Relaxed structures: Zr3Pt4Si4

One point defect at a time was put into Zr3Pt4Si4: Si-on-Zr antisite (13-fold site); Pt interstitial; B interstitial. The perfect cell has 33 atoms. Its lattice was held, and the atoms relaxed.

A neutral Si-on-Zr antisite (13-fold site) in Zr3Pt4Si4 (Immm), 33-atom cell, relaxed in r2SCAN:
33
Lattice="-2.0124 -3.401 6.5277 2.0124 3.401 6.5277 -8.0494 6.802 0" pbc="T T T"
Zr -4.006 3.467 1.539
Pt -2.03 1.415 2.255
Pt -6.065 5.411 2.259
Si -0.054 0.062 2.865
Si -6.04 3.435 3.718
Si -1.985 3.432 3.686
Pt -4.066 2.089 4.266
Pt 0.03 2.072 4.253
Pt -8.132 4.877 4.271
Pt -4.016 4.865 4.253
Zr -6.011 6.827 4.942
Si -2.02 -0.882 5.367
Si -4.139 -1.298 6.547
Si -3.987 1.281 6.465
Si -0.061 1.26 6.454
Zr -6.005 3.409 6.512
Zr -2.026 3.417 6.496
Si -7.944 5.503 6.544
Si -4.014 5.583 6.52
Si -4.01 8.102 6.514
Zr -6.062 10.116 6.568
Zr -2.018 -0.033 7.945
Zr -6.043 6.851 8.052
Pt -3.974 2.038 8.746
Pt -0.011 2.012 8.697
Pt -8.035 4.776 8.766
Pt -4.02 4.833 8.765
Si -6.013 3.421 9.288
Si -1.977 3.493 9.387
Si -0.029 -0.022 10.155
Pt -1.939 1.498 10.775
Pt -6.046 5.464 10.779
Zr -4.039 3.455 11.467

A neutral Si-on-Zr antisite (13-fold site) in Zr3Pt4Si4 (Immm), 33-atom cell, relaxed in PBEsol:
33
Lattice="-1.9999 -3.3824 6.5027 1.9999 3.3824 6.5027 -7.9997 6.7648 0" pbc="T T T"
Zr -3.98 3.435 1.527
Pt -2.012 1.399 2.251
Pt -6.027 5.383 2.255
Si -0.047 0.044 2.853
Si -6.001 3.411 3.706
Si -1.975 3.409 3.673
Pt 0.024 2.05 4.229
Pt -4.028 2.067 4.247
Pt -3.988 4.822 4.234
Pt -8.067 4.82 4.254
Zr -5.98 6.784 4.937
Si -2.008 -0.686 5.243
Si -3.96 1.271 6.446
Si -0.058 1.259 6.434
Si -4.085 -1.3 6.516
Zr -5.969 3.382 6.49
Zr -2.01 3.411 6.494
Si -7.917 5.466 6.514
Si -3.992 5.541 6.496
Si -3.993 8.056 6.494
Zr -6.025 10.088 6.528
Zr -2.004 -0.022 7.925
Zr -6.009 6.8 8.02
Pt -3.956 2.027 8.72
Pt -0.003 2.002 8.681
Pt -7.993 4.746 8.738
Pt -3.996 4.799 8.741
Si -5.981 3.398 9.26
Si -1.968 3.46 9.355
Si -0.027 -0.02 10.126
Pt -1.947 1.461 10.731
Pt -6.008 5.423 10.737
Zr -4.012 3.43 11.436

A neutral Pt interstitial in Zr3Pt4Si4 (Immm), 33-atom cell, relaxed in r2SCAN:
34
Lattice="-2.0124 -3.401 6.5277 2.0124 3.401 6.5277 -8.0494 6.802 0" pbc="T T T"
Zr -3.976 3.266 1.579
Pt -2.067 1.206 2.153
Pt -5.801 5.302 2.227
Si 0.062 0.606 3.148
Si -2.03 3.277 3.719
Si -6.045 3.4 3.732
Pt -7.922 5.132 3.909
Pt -4.065 2.018 4.302
Pt -3.995 4.793 4.278
Pt 0.113 2.309 4.796
Zr -1.996 0.294 4.913
Zr -5.95 6.87 5.017
Pt -1.997 -2.304 5.482
Si -7.988 5.429 6.345
Si -4.079 -1.372 6.436
Si -4.034 1.137 6.531
Zr -2.166 3.381 6.53
Si -3.996 5.505 6.513
Zr -5.867 3.318 6.559
Si -3.935 7.945 6.598
Si -0.071 1.035 6.696
Zr -6.073 9.581 7.315
Zr -2.093 -0.198 8.101
Zr -6.024 6.576 8.124
Pt -7.98 4.59 8.561
Pt -4.116 1.962 8.7
Pt -4.007 4.742 8.783
Pt -0.199 1.82 8.865
Si -2.066 3.398 9.313
Si -6.003 3.484 9.401
Si -8.058 6.514 10.067
Pt -2.305 1.481 10.682
Pt -6.042 5.683 11.097
Zr -4.073 3.455 11.471

A neutral Pt interstitial in Zr3Pt4Si4 (Immm), 33-atom cell, relaxed in PBEsol:
34
Lattice="-1.9999 -3.3824 6.5027 1.9999 3.3824 6.5027 -7.9997 6.7648 0" pbc="T T T"
Zr -3.948 3.249 1.569
Pt -2.058 1.186 2.143
Pt -5.751 5.281 2.232
Si 0.065 0.632 3.144
Si -2.011 3.24 3.693
Si -6.01 3.384 3.721
Pt -7.89 5.115 3.856
Pt -4.041 2.008 4.288
Pt -3.959 4.756 4.261
Pt 0.111 2.313 4.798
Zr -1.984 0.276 4.891
Zr -5.906 6.834 4.993
Pt -1.975 -2.314 5.453
Si -7.911 5.377 6.294
Si -4.058 -1.374 6.411
Si -4.004 1.127 6.51
Zr -5.82 3.294 6.549
Zr -2.152 3.355 6.507
Si -3.97 5.477 6.486
Si -3.911 7.91 6.58
Si -0.072 1.01 6.669
Zr -6.045 9.521 7.305
Zr -2.085 -0.206 8.058
Zr -5.985 6.547 8.089
Pt -7.932 4.555 8.507
Pt -4.097 1.959 8.678
Pt -3.978 4.718 8.748
Pt -0.214 1.811 8.831
Si -2.062 3.383 9.282
Si -5.965 3.497 9.395
Si -8.018 6.465 10.003
Pt -2.293 1.472 10.641
Pt -6.014 5.693 11.074
Zr -4.054 3.449 11.434

A neutral B interstitial in Zr3Pt4Si4 (Immm), 33-atom cell, relaxed in r2SCAN:
34
Lattice="-2.0124 -3.401 6.5277 2.0124 3.401 6.5277 -8.0494 6.802 0" pbc="T T T"
Zr -4.071 3.405 1.602
Pt -2.074 1.431 2.229
Pt -6.076 5.384 2.266
Si -0.064 0.024 2.877
Si -2.04 3.435 3.77
Si -6.151 3.459 3.772
Pt -4.16 2.085 4.287
Pt 0.007 2.09 4.304
Pt -8.209 4.827 4.324
Pt -4.067 4.838 4.293
Zr -2.095 0.334 4.911
Zr -6.103 6.758 4.989
B -2.084 -1.721 5.745
Si -4.034 -1.224 6.529
Si -0.08 1.226 6.544
Si -4.115 1.307 6.549
Zr -2.071 3.446 6.54
Zr -6.109 3.432 6.554
Si -8.177 5.519 6.559
Si -4.076 5.527 6.559
Si -4.023 7.99 6.552
Zr -6.068 9.862 6.724
Zr -2.077 0.008 8.087
Zr -6.099 6.775 8.11
Pt -4.062 2.018 8.799
Pt -0.075 2.017 8.761
Pt -8.092 4.765 8.782
Pt -4.103 4.812 8.824
Si -2.068 3.45 9.325
Si -6.09 3.418 9.352
Si -0.045 -0.027 10.236
Pt -1.982 1.468 10.822
Pt -6.112 5.424 10.862
Zr -4.062 3.408 11.503

A neutral B interstitial in Zr3Pt4Si4 (Immm), 33-atom cell, relaxed in PBEsol:
34
Lattice="-1.9999 -3.3824 6.5027 1.9999 3.3824 6.5027 -7.9997 6.7648 0" pbc="T T T"
Zr -4.045 3.389 1.589
Pt -2.057 1.421 2.222
Pt -6.044 5.36 2.266
Si -0.063 0.032 2.872
Si -6.113 3.441 3.755
Si -2.028 3.416 3.751
Pt -4.132 2.078 4.266
Pt 0.004 2.084 4.292
Pt -8.16 4.805 4.301
Pt -4.042 4.808 4.273
Zr -2.084 0.334 4.897
Zr -6.064 6.722 4.978
B -2.07 -1.73 5.691
Si -4.014 -1.215 6.502
Si -0.083 1.219 6.521
Si -4.09 1.304 6.523
Zr -6.073 3.405 6.53
Zr -2.055 3.422 6.516
Si -8.119 5.484 6.537
Si -4.051 5.494 6.534
Si -3.997 7.948 6.529
Zr -6.031 9.796 6.701
Zr -2.062 0.001 8.048
Zr -6.064 6.742 8.073
Pt -0.073 2.012 8.734
Pt -4.034 2.011 8.769
Pt -8.045 4.735 8.758
Pt -4.08 4.784 8.793
Si -6.053 3.399 9.321
Si -2.055 3.436 9.292
Si -0.044 -0.026 10.2
Pt -1.968 1.461 10.774
Pt -6.071 5.399 10.819
Zr -4.038 3.39 11.464
